Hf2Ta2TeS3Se4 (Cm)

Hf2Ta2TeS3Se4 was built from HfTaS2Se2 (P2/m; itself made from HfSe2 by substitution) by replacing 25% of the S by Te in an ordered pattern.

How was it computed?
r2SCAN+D3(BJ): meta-GGA DFT (VASP), gave the structure
HSE06+D3(BJ): hybrid DFT (VASP), at the r2SCAN+D3(BJ) geometry
rev-vdW-DF2: plane-wave DFT (VASP), relaxed for itself

Computing times, on virtual CPUs of a shared Intel Xeon server
Method | k-points | One run
r2SCAN+D3(BJ) (VASP) | 6×6×6 | not given
r2SCAN+D3(BJ) (GPAW) | 6×6×6 | 6.2 min on 8 CPUs
rev-vdW-DF2 (VASP) | 6×6×6 | not given
HSE06+D3(BJ) (VASP) | 6×6×6 | not given
One run is the wall time to compute the 12-atom cell from scratch, at fixed geometry with those k-points, plus any analysis of its bands, orbitals and charges, which differs between methods. HSE06+D3(BJ) (VASP) takes its exact exchange from every second k-point along each axis.

The formation energy's elemental references include the S8 molecule. HSE06+D3(BJ) tends to make a metal's bands too wide and its moments too large, so a GGA is often nearer to measurement. The density of states is a broadened average over interpolated bands, and can be 20% or more from the value at the Fermi level itself.

Where are the atoms?
The crystal is monoclinic (Cm). Its primitive cell in POSCAR format:
Hf2Ta2TeS3Se4
1.0
-6.2784 3.5729 0.0419
6.2784 3.5729 -0.0419
0.0413 -3.5729 -6.2238
Te S Se Hf Ta
1 3 4 2 2
Direct
0.315 0.0267 0.3417
0.7799 0.5592 0.3391
0.7105 0.9493 0.6599
0.214 0.4421 0.6561
0.7067 0.969 0.1722
0.2031 0.4655 0.1722
0.7928 0.5378 0.8313
0.2935 0.0385 0.8313
0.992 0.9999 0.9919
0.4946 0.5027 0.9974
0.99 0.9957 0.5035
0.5078 0.5134 0.5035

What does the calculation predict?
Formation energy (eV/atom): r2SCAN+D3(BJ) gives −1.248, rev-vdW-DF2 gives −1.114
Volume per atom (Å³): r2SCAN+D3(BJ) gives 23.27, rev-vdW-DF2 gives 22.95
Density of states within 0.4 eV of E_F (states/eV per atom): r2SCAN+D3(BJ) gives 0.37, HSE06+D3(BJ) gives 0.29, rev-vdW-DF2 gives 0.40

It has no band gap in r2SCAN+D3(BJ). It has none in HSE06+D3(BJ) either.

What is known of its stability?
Its r2SCAN+D3(BJ) energy of mixing from HfTaS2Se2 and HfTaTe2Se2 in the P2/m structure is +6 meV/atom.